Relaxed structures: CdGeP2

In CdGeP2, one Ge atom in 10 was replaced by Si or Bi. All runs used one cell of 40 atoms, in which the atoms and the lattice relaxed.

Si substituting for Ge in CdGeP2 (I-42d), 1 in 10, relaxed in HSE06:
{"group": "I-4", "cell": {"a": 12.868, "c": 10.803}, "sites": [["Cd", "2b", 0, 0, 0.5], ["Cd", "2c", 0, 0.5, 0.25], ["Cd", "8g", 0.0991, 0.1995, 0.7526], ["Cd", "8g", 0.1003, 0.7006, 0.0004], ["Ge", "2d", 0, 0.5, 0.75], ["Ge", "8g", 0.0992, 0.1991, 0.2483], ["Ge", "8g", 0.0994, 0.7005, 0.5001], ["P", "8g", 0.0371, 0.3562, 0.6257], ["P", "8g", 0.0436, 0.8369, 0.3741], ["P", "8g", 0.0561, 0.8674, 0.8798], ["P", "8g", 0.0637, 0.3435, 0.1245], ["P", "8g", 0.2354, 0.7576, 0.6259], ["Si", "2a", 0, 0, 0]]}

Si substituting for Ge in CdGeP2 (I-42d), 1 in 10, relaxed in PBEsol:
{"group": "I-4", "cell": {"a": 12.76, "c": 10.807}, "sites": [["Cd", "2b", 0, 0, 0.5], ["Cd", "2c", 0, 0.5, 0.25], ["Cd", "8g", 0.099, 0.1996, 0.7528], ["Cd", "8g", 0.1003, 0.7006, 0.0003], ["Ge", "2d", 0, 0.5, 0.75], ["Ge", "8g", 0.0993, 0.1992, 0.2484], ["Ge", "8g", 0.0994, 0.7005, 0.5001], ["P", "8g", 0.0388, 0.3553, 0.6257], ["P", "8g", 0.0445, 0.8386, 0.3741], ["P", "8g", 0.0553, 0.8658, 0.88], ["P", "8g", 0.062, 0.3443, 0.1245], ["P", "8g", 0.2371, 0.7567, 0.6257], ["Si", "2a", 0, 0, 0]]}

Si substituting for Ge in CdGeP2 (I-42d), 1 in 10, relaxed in r2SCAN:
{"group": "I-4", "cell": {"a": 12.866, "c": 10.795}, "sites": [["Cd", "2b", 0, 0, 0.5], ["Cd", "2c", 0, 0.5, 0.25], ["Cd", "8g", 0.0991, 0.1996, 0.7527], ["Cd", "8g", 0.1003, 0.7005, 0.0003], ["Ge", "2d", 0, 0.5, 0.75], ["Ge", "8g", 0.0993, 0.1992, 0.2484], ["Ge", "8g", 0.0995, 0.7005, 0.5001], ["P", "8g", 0.0372, 0.3561, 0.6257], ["P", "8g", 0.0437, 0.8371, 0.3741], ["P", "8g", 0.056, 0.8672, 0.8799], ["P", "8g", 0.0635, 0.3436, 0.1245], ["P", "8g", 0.2356, 0.7575, 0.6258], ["Si", "2a", 0, 0, 0]]}

Bi substituting for Ge in CdGeP2 (I-42d), 1 in 10, spin-polarized, relaxed in HSE06:
{"group": "I-4", "cell": {"a": 12.942, "c": 11.01}, "sites": [["Bi", "2a", 0, 0, 0], ["Cd", "2b", 0, 0, 0.5], ["Cd", "2c", 0, 0.5, 0.25], ["Cd", "8g", 0.0966, 0.6975, 0.9969], ["Cd", "8g", 0.1037, 0.2014, 0.7407], ["Ge", "2d", 0, 0.5, 0.75], ["Ge", "8g", 0.1022, 0.6986, 0.4994], ["Ge", "8g", 0.1046, 0.205, 0.2584], ["P", "8g", 0.0336, 0.3587, 0.6229], ["P", "8g", 0.0411, 0.8344, 0.3782], ["P", "8g", 0.0618, 0.8486, 0.8538], ["P", "8g", 0.0639, 0.3425, 0.1273], ["P", "8g", 0.2426, 0.753, 0.619]]}

Bi substituting for Ge in CdGeP2 (I-42d), 1 in 10, spin-polarized, relaxed in PBEsol:
{"group": "I-4", "cell": {"a": 12.835, "c": 11.007}, "sites": [["Bi", "2a", 0, 0, 0], ["Cd", "2b", 0, 0, 0.5], ["Cd", "2c", 0, 0.5, 0.25], ["Cd", "8g", 0.0964, 0.6976, 0.9971], ["Cd", "8g", 0.1042, 0.2014, 0.7403], ["Ge", "2d", 0, 0.5, 0.75], ["Ge", "8g", 0.1023, 0.6987, 0.4995], ["Ge", "8g", 0.1045, 0.205, 0.2583], ["P", "8g", 0.0353, 0.358, 0.6227], ["P", "8g", 0.0418, 0.8362, 0.3782], ["P", "8g", 0.0607, 0.8467, 0.8535], ["P", "8g", 0.0622, 0.3434, 0.1272], ["P", "8g", 0.2444, 0.7521, 0.6192]]}

Bi substituting for Ge in CdGeP2 (I-42d), 1 in 10, spin-polarized, relaxed in r2SCAN:
{"group": "I-4", "cell": {"a": 12.938, "c": 11.006}, "sites": [["Bi", "2a", 0, 0, 0], ["Cd", "2b", 0, 0, 0.5], ["Cd", "2c", 0, 0.5, 0.25], ["Cd", "8g", 0.0964, 0.6976, 0.9969], ["Cd", "8g", 0.1041, 0.2015, 0.7401], ["Ge", "2d", 0, 0.5, 0.75], ["Ge", "8g", 0.1022, 0.6985, 0.4994], ["Ge", "8g", 0.1047, 0.2051, 0.2586], ["P", "8g", 0.0339, 0.3588, 0.6227], ["P", "8g", 0.0411, 0.8346, 0.3783], ["P", "8g", 0.0617, 0.848, 0.8529], ["P", "8g", 0.0636, 0.3426, 0.1273], ["P", "8g", 0.243, 0.7527, 0.6189]]}
